Crystal record: TiGa2Al (I-4m2)

This crystal was built from ZrGa2Al (I-4m2) by replacing Zr by Ti.

Structure relaxed by r2SCAN in our DFT code. Relaxed separately: the hybrid HSE06 (our DFT code).

Computing times, on virtual CPUs of a shared Intel Xeon server
Method | k-points | One run
r2SCAN (our DFT code) | 10×10×10 | 62 s on 1 CPU
SCAN+rVV10 (VASP) | 10×10×10 | not given
HSE06 (our DFT code) | 8×8×8 | 1.7 min on 2 CPUs
HSE03+SOC (our DFT code) | 8×8×8 | 3.5 min on 8 CPUs
PBEsol+DMFT (w2dynamics) | 14×14×14 | not given
One run is the wall time to compute the 4-atom cell from scratch, at fixed geometry with those k-points, plus any analysis of its bands, orbitals and charges, which differs between methods. DMFT's k-points and times are for primitive cells, which can have fewer atoms, and one run covers its bands and all the iterations of its loop.

The plasma energy is the unscreened one, from the bands' slopes on the Fermi surface, which was sampled on a fine grid of its own, and not on the k-mesh. It is not the plasmon's energy, which is shifted by transitions between bands. Among metals that have been measured, Drude fits to optical data mostly come within 10% of such values for simple and noble metals. They are up to about 40% lower for transition metals and their compounds, and lower still for strongly correlated ones. The mean over directions is a root mean square. The resistivity is only the part that phonons cause in a perfect, ordered crystal, by the Boltzmann equation with harmonic phonons and no thermal expansion. In tests, half of 74 compounds measured 1.1 to 2 times r2SCAN's value, or 1.2 to 2.1 times PBEsol's, in part from their defects. A quarter measured more, carbides often several times as much, and a few about a third less than was computed. The mean over directions is the inverse of the mean conductivity, and is near a polycrystal's value. HSE06 tends to make a metal's bands too wide and its moments too large, so a GGA is often nearer to measurement.

The crystal is tetragonal (I-4m2). Its primitive cell in extended XYZ format, in Å:
4
Lattice="0 -3.7638 0 -3.7638 0 0 1.8819 -1.8819 -4.3643" pbc="T T T"
Al -1.882 -3.764 -2.182
Ga -1.882 -1.882 0
Ga 0 -1.882 -2.182
Ti 0 0 0

At 0 K, r2SCAN finds no imaginary vibration in a supercell of 256 atoms.

Property | r2SCAN | HSE06
Formation energy (eV/atom) | −0.442 | −0.444
Volume per atom (Å³) | 15.46 | 15.53
Resistivity from phonons at 300 K (mean over directions), in μΩ cm | 11.0 | n/a
Drude plasma energy (mean over directions), in eV | 4.70 | n/a

It has no band gap in r2SCAN, and the states at the Fermi level are mainly Ti d. It has none in HSE06 or HSE03+SOC either. Dynamical mean-field theory (PBEsol+DMFT in w2dynamics; U = 3.7 eV and J = 0.57 eV on Ti d) describes the paramagnet at 600 K. Such results depend on U and J. The paramagnet is a Fermi liquid. It has a mass enhancement of 1.1 and no large unscreened d moment.